Relaxed structures: CrTaO4

In CrTaO4, every Cr atom was replaced by Al, V or Ni. Each began in the structure of CrTaO4, and the atoms and the lattice relaxed within its symmetry.

VTaO4 (Cmmm), held on the lattice of CrTaO4, spin-polarized, relaxed in PBE (VASP):
{"group": "Cmmm", "cell": {"a": 6.519, "b": 6.64, "c": 3.074}, "sites": [["O", "4h", 0.1965, 0, 0.5], ["O", "4i", 0, 0.3044, 0], ["Ta", "2c", 0, 0.5, 0.5], ["V", "2a", 0, 0, 0]]}
